Relaxed structures: Zr3Ni2Si4

Films of Zr3Ni2Si4 were cut with (010) or (110) faces. Each has the bulk's composition, and bare surfaces. Indices refer to the conventional cell of the ordered crystal (C2/m). The in-plane lattice was held at the bulk's, and all atoms relaxed.

The (010) surface of Zr3Ni2Si4 (C2/m), 7.8 Å film, relaxed in r2SCAN:
36
Lattice="7.6723 0.0249 0 -3.1145 9.1677 0 0 0 18.8643" pbc="T T F"
Si -0.159 2.089 6.431
Si 3.299 3.717 6.352
Si 1.259 5.476 6.352
Si 4.717 7.104 6.431
Zr 4.894 1.294 6.548
Zr -0.336 7.899 6.548
Ni 2.134 1.688 6.588
Ni 2.424 7.505 6.588
Zr -1.557 4.584 6.726
Zr 0 0 8.408
Zr 1.22 3.429 8.427
Zr 3.338 5.764 8.427
Si 2.876 0.83 8.451
Si 6.289 2.586 8.465
Ni 4.05 2.99 8.451
Ni 0.508 6.203 8.451
Si -1.731 6.607 8.465
Si 1.682 8.363 8.451
Zr 4.895 1.18 10.437
Ni 2.065 1.619 10.413
Si -0.174 2.023 10.399
Si 3.239 3.779 10.413
Si 1.318 5.414 10.413
Si 4.732 7.17 10.399
Ni 2.493 7.573 10.413
Zr -0.337 8.013 10.437
Zr -1.557 4.584 10.456
Zr 0 0 12.138
Ni 3.981 2.921 12.277
Zr 1.222 3.315 12.316
Zr 3.336 5.878 12.316
Ni 0.577 6.272 12.277
Si 6.274 2.52 12.433
Si -1.716 6.673 12.433
Si 2.816 0.892 12.512
Si 1.742 8.301 12.512

The (010) surface of Zr3Ni2Si4 (C2/m), 7.8 Å film, relaxed in PBEsol:
36
Lattice="7.6384 0.0002 0 -3.13 9.0905 0 0 0 18.8643" pbc="T T F"
Si -0.159 2.074 6.427
Si 3.285 3.679 6.365
Si 1.223 5.411 6.365
Si 4.667 7.016 6.427
Zr 4.868 1.261 6.559
Ni 2.115 1.651 6.581
Ni 2.393 7.439 6.581
Zr -0.359 7.83 6.559
Zr -1.565 4.545 6.739
Zr 0 0 8.421
Zr 1.211 3.387 8.433
Zr 3.298 5.704 8.433
Si 2.858 0.813 8.456
Si 6.256 2.536 8.464
Ni 4.031 2.962 8.453
Ni 0.478 6.128 8.453
Si -1.747 6.554 8.464
Si 1.651 8.277 8.456
Zr 4.863 1.159 10.431
Ni 2.043 1.583 10.412
Si -0.182 2.009 10.4
Si 3.216 3.732 10.409
Zr -1.565 4.545 10.443
Si 1.293 5.359 10.409
Si 4.691 7.082 10.4
Ni 2.466 7.508 10.412
Zr -0.354 7.932 10.431
Zr 0 0 12.125
Ni 3.958 2.894 12.283
Zr 1.206 3.284 12.305
Zr 3.303 5.806 12.305
Ni 0.55 6.196 12.283
Si 6.232 2.471 12.437
Si -1.724 6.619 12.437
Si 2.788 0.866 12.5
Si 1.72 8.224 12.5

The (010) surface of Zr3Ni2Si4 (C2/m), 7.8 Å film, relaxed in r2SCAN+rVV10:
36
Lattice="7.6547 0.022 0 -3.1108 9.1469 0 0 0 18.8643" pbc="T T F"
Si -0.154 2.083 6.429
Si 3.29 3.711 6.35
Si 1.254 5.458 6.35
Si 4.698 7.086 6.429
Zr 4.883 1.284 6.547
Zr -0.339 7.885 6.547
Ni 2.132 1.679 6.591
Ni 2.412 7.49 6.591
Zr -1.555 4.573 6.727
Zr 0 0 8.415
Ni 4.04 2.981 8.448
Zr 1.217 3.419 8.43
Zr 3.326 5.75 8.43
Ni 0.504 6.188 8.448
Si 2.867 0.826 8.456
Si 6.275 2.575 8.464
Si -1.731 6.594 8.464
Si 1.677 8.342 8.456
Zr 4.882 1.176 10.435
Ni 2.06 1.614 10.416
Si -0.175 2.02 10.4
Si 3.232 3.769 10.408
Zr -1.555 4.573 10.449
Si 1.312 5.4 10.408
Si 4.719 7.149 10.4
Ni 2.484 7.555 10.416
Zr -0.338 7.992 10.435
Zr 0 0 12.138
Ni 3.967 2.916 12.273
Zr 1.216 3.311 12.317
Zr 3.328 5.858 12.317
Ni 0.577 6.253 12.273
Si 6.253 2.512 12.435
Si -1.709 6.657 12.435
Si 2.809 0.885 12.514
Si 1.735 8.284 12.514

The (110) surface of Zr3Ni2Si4 (C2/m), 10.8 Å film, relaxed in r2SCAN:
27
Lattice="7.6723 0.0229 0 -1.5572 4.9852 0 0 0 22.8473" pbc="T T F"
Zr 4.835 0.357 6.659
Si -0.254 1.103 6.783
Ni 2.036 0.807 6.887
Si 3.287 2.705 7.315
Zr 6.071 3.473 7.949
Si 1.296 4.121 8.056
Si 6.266 0.839 8.864
Ni 4.052 1.26 8.981
Zr 1.2 1.523 9.184
Zr 3.32 3.753 10.07
Ni 0.463 4.051 10.195
Si 5.954 4.519 10.433
Si 3.205 1.061 11.072
Zr 6.106 1.893 11.424
Si 1.334 2.702 11.776
Si 4.7 4.252 12.414
Ni 2.519 4.697 12.652
Zr 1.22 0.01 12.777
Zr 3.339 2.24 13.663
Ni 0.487 2.503 13.867
Si 5.946 2.947 13.983
Si 1.686 4.627 14.791
Zr 6.141 0.313 14.898
Si 1.252 1.058 15.532
Ni 2.503 2.955 15.96
Si 4.793 2.659 16.064
Zr -0.296 3.405 16.188

The (110) surface of Zr3Ni2Si4 (C2/m), 10.8 Å film, relaxed in PBEsol:
27
Lattice="7.6384 0.0002 0 -1.565 4.9478 0 0 0 22.8473" pbc="T T F"
Zr 4.825 0.366 6.674
Si -0.237 1.133 6.801
Ni 2.041 0.812 6.901
Si 3.293 2.697 7.332
Zr 6.041 3.443 7.962
Si 1.282 4.079 8.059
Si 6.242 0.829 8.872
Ni 4.033 1.252 8.989
Zr 1.202 1.511 9.196
Zr 3.292 3.721 10.073
Ni 0.449 4.012 10.193
Si 5.917 4.466 10.438
Si 3.192 1.043 11.073
Zr 6.073 1.859 11.424
Si 1.317 2.674 11.774
Si 4.665 4.2 12.41
Ni 2.494 4.653 12.655
Zr -0.349 4.945 12.774
Zr 3.306 2.207 13.652
Ni 0.475 2.466 13.859
Si 5.905 2.888 13.975
Si 1.662 4.587 14.788
Zr 6.106 0.275 14.885
Si 1.215 1.021 15.516
Ni 2.467 2.906 15.946
Si 4.745 2.585 16.047
Zr -0.316 3.351 16.174

The (110) surface of Zr3Ni2Si4 (C2/m), 10.8 Å film, relaxed in r2SCAN+rVV10:
27
Lattice="7.6547 0.0202 0 -1.5554 4.9745 0 0 0 22.8473" pbc="T T F"
Zr 4.824 0.361 6.659
Si -0.249 1.111 6.786
Ni 2.035 0.806 6.894
Si 3.281 2.703 7.32
Zr 6.058 3.467 7.952
Si 1.291 4.11 8.06
Si 6.251 0.838 8.866
Ni 4.04 1.256 8.982
Zr 1.198 1.52 9.189
Zr 3.31 3.744 10.072
Ni 0.461 4.044 10.197
Si 5.938 4.507 10.434
Si 3.2 1.059 11.072
Zr 6.091 1.886 11.424
Si 1.328 2.694 11.775
Si 4.689 4.24 12.413
Ni 2.511 4.684 12.65
Zr 1.217 0.008 12.775
Zr 3.33 2.232 13.658
Ni 0.487 2.496 13.865
Si 5.931 2.935 13.982
Si 1.682 4.617 14.788
Zr 6.124 0.306 14.895
Si 1.246 1.05 15.527
Ni 2.492 2.946 15.954
Si 4.777 2.642 16.061
Zr -0.296 3.391 16.189
